Relaxed structures: Ca2Ir3Si

In Ca2Ir3Si, every Si atom was replaced by Sn or Pb. Each began in the structure of Ca2Ir3Si, and the atoms and the lattice relaxed within its symmetry.

Ca2Ir3Si (R-3m), relaxed in PBEsol (Quantum ESPRESSO):
{"group": "R-3m", "cell": {"a": 5.454, "c": 11.793}, "sites": [["Ca", "6c", 0, 0, 0.3754], ["Ir", "9d", 0, 0.5, 0.5], ["Si", "3a", 0, 0, 0]]}

Ca2Ir3Si (R-3m), relaxed in rMS-RPBEl (VASP):
{"group": "R-3m", "cell": {"a": 5.483, "c": 12.008}, "sites": [["Ca", "6c", 0, 0, 0.3757], ["Ir", "9d", 0, 0.5, 0.5], ["Si", "3a", 0, 0, 0]]}

Ca2Ir3Sn (R-3m), relaxed in PBEsol (Quantum ESPRESSO):
{"group": "R-3m", "cell": {"a": 5.508, "c": 12.856}, "sites": [["Ca", "6c", 0, 0, 0.3778], ["Ir", "9d", 0, 0.5, 0.5], ["Sn", "3a", 0, 0, 0]]}

Ca2Ir3Sn (R-3m), relaxed in rMS-RPBEl (VASP):
{"group": "R-3m", "cell": {"a": 5.548, "c": 13.012}, "sites": [["Ca", "6c", 0, 0, 0.3782], ["Ir", "9d", 0, 0.5, 0.5], ["Sn", "3a", 0, 0, 0]]}

Ca2Ir3Pb (R-3m), relaxed in rMS-RPBEl (VASP):
{"group": "R-3m", "cell": {"a": 5.541, "c": 13.447}, "sites": [["Ca", "6c", 0, 0, 0.3802], ["Ir", "9d", 0, 0.5, 0.5], ["Pb", "3a", 0, 0, 0]]}
